Relaxed structures: TiZrTaSe6

Sheets with different numbers of (0001) layers were taken from layered TiZrTaSe6, stacked as in the bulk. Each sheet stands free in vacuum, and its atoms and in-plane lattice relaxed.

TiZrTaSe6 (R3), relaxed in rVV10:
{"group": "R3", "cell": {"a": 6.317, "c": 18.562}, "sites": [["Se", "9b", 0.0019, 0.3455, 0.7532], ["Se", "9b", 0.002, 0.6566, 0.5801], ["Ta", "3a", 0, 0, 0.3332], ["Ti", "3a", 0, 0, 0.0001], ["Zr", "3a", 0, 0, 0.6667]]}

A sheet of TiZrTaSe6 (R3), 1 layer, relaxed in r2SCAN+D3(BJ):
9
Lattice="6.2544 0 0 -3.1272 5.4164 0 0 0 16.2131" pbc="T T F"
Se 0.969 1.797 6.53
Se -2.056 3.679 6.53
Se 1.087 5.357 6.53
Ti 0 0 8.107
Zr 3.127 1.805 8.107
Ta 0 3.611 8.107
Se -0.969 1.797 9.683
Se 2.056 3.679 9.683
Se -1.087 5.357 9.683

A sheet of TiZrTaSe6 (R3), 1 layer, relaxed in rVV10:
9
Lattice="6.3157 0 0 -3.1578 5.4695 0 0 0 16.2131" pbc="T T F"
Se 0.982 1.811 6.5
Se -2.08 3.714 6.5
Se 1.098 5.414 6.5
Ti 0 0 8.107
Zr 3.158 1.823 8.107
Ta 0 3.646 8.107
Se -0.982 1.811 9.713
Se 2.08 3.714 9.713
Se -1.099 5.414 9.713

A sheet of TiZrTaSe6 (R3), 2 layers, relaxed in r2SCAN+D3(BJ):
18
Lattice="6.2471 0 0 -3.1235 5.4101 0 0 0 22.4008" pbc="T T F"
Se 0.965 1.794 6.538
Se -2.052 3.677 6.538
Se 1.087 5.349 6.538
Ti 0 0 8.121
Zr 3.124 1.803 8.108
Ta 0 3.607 8.125
Se -0.971 1.795 9.691
Se 2.055 3.672 9.691
Se -1.084 5.353 9.691
Se 4.191 0.065 12.71
Se 1.084 1.748 12.71
Se 4.095 3.597 12.71
Ta 0 0 14.273
Ti 3.124 1.803 14.283
Zr 0 3.607 14.294
Se 2.051 0.07 15.863
Se 5.161 1.741 15.863
Se 2.159 3.599 15.863

A sheet of TiZrTaSe6 (R3), 2 layers, relaxed in rVV10:
18
Lattice="6.3162 0 0 -3.1581 5.47 0 0 0 22.4008" pbc="T T F"
Se 0.977 1.811 6.493
Se -2.078 3.718 6.493
Se 1.101 5.411 6.493
Ti 0 0 8.107
Zr 3.158 1.823 8.088
Ta 0 3.647 8.112
Se -0.986 1.812 9.707
Se 2.082 3.71 9.707
Se -1.096 5.418 9.707
Se 4.233 0.063 12.694
Se 1.096 1.773 12.694
Se 4.145 3.635 12.694
Ta 0 0 14.286
Ti 3.158 1.823 14.297
Zr 0 3.647 14.313
Se 2.077 0.071 15.908
Se 5.216 1.763 15.908
Se 2.181 3.636 15.908
